Relaxed structures: InScAsI

In InScAsI, every As atom was replaced by P, Sb or Bi. Each began in the structure of InScAsI, and the atoms and the lattice relaxed within its symmetry.

InScPI (P-6m2), held on the lattice of InScAsI, relaxed in rev-vdW-DF2 (VASP):
{"group": "P-6m2", "cell": {"a": 3.998, "c": 18.665}, "sites": [["I", "2h", "1/3", "2/3", 0.2257], ["In", "2i", "2/3", "1/3", 0.4201], ["P", "2i", "2/3", "1/3", 0.0583], ["Sc", "2g", 0, 0, 0.1203]]}
